Relaxed structures: Pb6S5Te

Films of Pb6S5Te were cut with (010) or (100) faces. Each has the bulk's composition, and bare surfaces. Indices refer to the conventional cell of the ordered crystal (C2/m). On the cubic axes of the simpler crystal in which S and Te aren't told apart, (010) is of the type {110} and (100) is of the type {111}. The in-plane lattice was held at the bulk's, and all atoms relaxed.

The (010) surface of Pb6S5Te (C2/m), 12.8 Å film, relaxed in HSE06:
24
Lattice="7.4256 -0.0008 0 -2.5035 6.9827 0 0 0 23.8466" pbc="T T F"
Pb 4.936 1.655 6.286
Pb -0.014 5.327 6.286
S 0 0 6.577
S 2.461 3.491 6.569
S 3.713 0 8.018
Pb 1.355 1.693 8.309
Te -1.252 3.491 8.33
Pb 3.567 5.289 8.309
Pb 4.928 1.749 11.029
S 2.461 3.491 11.004
Pb -0.005 5.233 11.029
S 0 0 11.116
S -1.252 3.491 12.731
S 3.713 0 12.843
Pb 1.246 1.742 12.818
Pb 3.676 5.24 12.818
Te 0 0 15.516
Pb 4.819 1.798 15.537
Pb 0.104 5.184 15.537
S 2.461 3.491 15.829
S 3.713 0 17.278
S -1.252 3.491 17.27
Pb 1.238 1.835 17.561
Pb 3.684 5.147 17.561

The (010) surface of Pb6S5Te (C2/m), 12.8 Å film, relaxed in PBEsol:
24
Lattice="7.3438 -0.0017 0 -2.4767 6.9035 0 0 0 23.8466" pbc="T T F"
Pb 4.824 1.595 6.533
Pb 0.043 5.307 6.533
S 0 0 6.711
S 2.434 3.451 6.719
S 3.672 -0.001 8.404
Pb 1.317 1.669 8.49
Te -1.238 3.452 8.507
Pb 3.55 5.233 8.49
S 2.434 3.451 10.942
S 0 0 11.05
Pb 4.873 1.696 11.046
Pb -0.006 5.205 11.046
Pb 1.232 1.754 12.801
S -1.238 3.452 12.797
Pb 3.635 5.148 12.801
S 3.672 -0.001 12.905
Te 0 0 15.339
Pb 4.789 1.781 15.356
S 2.434 3.451 15.443
Pb 0.078 5.121 15.356
S 3.672 -0.001 17.127
S -1.238 3.452 17.136
Pb 1.282 1.855 17.313
Pb 3.585 5.047 17.313

The (010) surface of Pb6S5Te (C2/m), 12.8 Å film, relaxed in r2SCAN:
24
Lattice="7.4362 -0.0003 0 -2.5065 6.9914 0 0 0 23.8466" pbc="T T F"
Pb 4.929 1.647 6.325
Pb 0 5.344 6.325
S 0 0 6.607
S 2.465 3.496 6.607
S 3.718 0 8.096
Pb 1.352 1.692 8.358
Te -1.253 3.496 8.357
Pb 3.578 5.299 8.358
Pb 4.934 1.736 11.021
S 2.465 3.496 10.991
Pb -0.005 5.255 11.021
S 0 0 11.113
S -1.253 3.496 12.734
Pb 1.248 1.76 12.826
Pb 3.681 5.231 12.826
S 3.718 0 12.855
Te 0 0 15.49
Pb 4.831 1.803 15.488
Pb 0.098 5.188 15.488
S 2.465 3.496 15.751
S 3.718 0 17.239
S -1.253 3.496 17.24
Pb 1.254 1.848 17.521
Pb 3.676 5.143 17.521

The (100) surface of Pb6S5Te (C2/m), 10.4 Å film, relaxed in HSE06:
36
Lattice="12.9187 0 0 0 7.4256 0 0 0 23.2005" pbc="T T F"
Pb 0 2.309 6.746
Pb 2.229 6.196 6.74
Pb 10.69 6.196 6.74
Te 6.459 1.218 7.83
S 0 4.818 7.956
S 1.974 1.111 8.096
S 10.944 1.111 8.096
S 4.121 5.128 8.155
S 8.798 5.128 8.155
Pb 6.459 3.611 9.628
Pb 4.501 7.414 9.818
Pb 8.417 7.414 9.818
Pb 0 7.309 9.949
Pb 2.453 3.831 9.993
Pb 10.466 3.831 9.993
Te 0 2.503 11.6
S 4.443 2.503 11.6
S 8.476 2.503 11.6
S 2.154 6.215 11.6
S 6.459 6.215 11.6
S 10.765 6.215 11.6
Pb 2.453 1.174 13.208
Pb 10.466 1.174 13.208
Pb 0 5.122 13.252
Pb 4.501 5.017 13.382
Pb 8.417 5.017 13.382
Pb 6.459 1.395 13.572
S 4.121 7.303 15.045
S 8.798 7.303 15.045
S 1.974 3.894 15.105
S 10.944 3.894 15.105
S 0 0.187 15.244
Te 6.459 3.787 15.37
Pb 0 2.696 16.455
Pb 2.229 6.235 16.46
Pb 10.69 6.235 16.46

The (100) surface of Pb6S5Te (C2/m), 10.4 Å film, relaxed in PBEsol:
36
Lattice="12.7625 0 0 0 7.3438 0 0 0 23.2005" pbc="T T F"
Pb 2.187 6.167 6.831
Pb 10.576 6.167 6.831
Pb 0 2.301 6.851
Te 6.381 1.221 7.858
S 0 4.784 8.072
S 1.993 1.158 8.219
S 10.769 1.158 8.219
S 4.109 5.062 8.169
S 8.654 5.062 8.169
Pb 6.381 3.632 9.638
Pb 4.436 0.006 9.851
Pb 8.326 0.006 9.851
Pb 2.43 3.752 9.99
Pb 10.333 3.752 9.99
Pb 0 7.203 9.999
Te 0 2.475 11.6
S 4.413 2.475 11.6
S 8.35 2.475 11.6
S 2.157 6.147 11.6
S 6.381 6.147 11.6
S 10.606 6.147 11.6
Pb 2.43 1.198 13.21
Pb 10.333 1.198 13.21
Pb 0 5.091 13.202
Pb 4.436 4.944 13.349
Pb 8.326 4.944 13.349
Pb 6.381 1.318 13.562
S 1.993 3.792 14.981
S 10.769 3.792 14.981
S 4.109 7.232 15.032
S 8.654 7.232 15.032
S 0 0.166 15.128
Te 6.381 3.729 15.343
Pb 0 2.649 16.349
Pb 2.187 6.127 16.37
Pb 10.576 6.127 16.37

The (100) surface of Pb6S5Te (C2/m), 10.4 Å film, relaxed in r2SCAN:
36
Lattice="12.9338 0 0 0 7.4362 0 0 0 23.2005" pbc="T T F"
Pb 2.219 6.213 6.744
Pb 10.714 6.213 6.744
Pb 0 2.32 6.755
Te 6.467 1.227 7.816
S 0 4.828 7.981
S 1.984 1.126 8.113
S 10.949 1.126 8.113
S 4.128 5.133 8.143
S 8.806 5.133 8.143
Pb 6.467 3.634 9.613
Pb 4.507 7.429 9.816
Pb 8.427 7.429 9.816
Pb 2.463 3.825 9.99
Pb 10.471 3.825 9.99
Pb 0 7.313 9.96
Te 0 2.506 11.6
S 4.459 2.506 11.6
S 8.475 2.506 11.6
S 2.166 6.224 11.6
S 6.467 6.224 11.6
S 10.768 6.224 11.6
Pb 2.463 1.187 13.21
Pb 10.471 1.187 13.21
Pb 0 5.135 13.24
Pb 4.507 5.02 13.384
Pb 8.427 5.02 13.384
Pb 6.467 1.379 13.588
S 1.984 3.887 15.087
S 10.949 3.887 15.087
S 4.128 7.316 15.058
S 8.806 7.316 15.058
S 0 0.184 15.22
Te 6.467 3.786 15.385
Pb 0 2.693 16.446
Pb 2.219 6.236 16.457
Pb 10.714 6.236 16.457
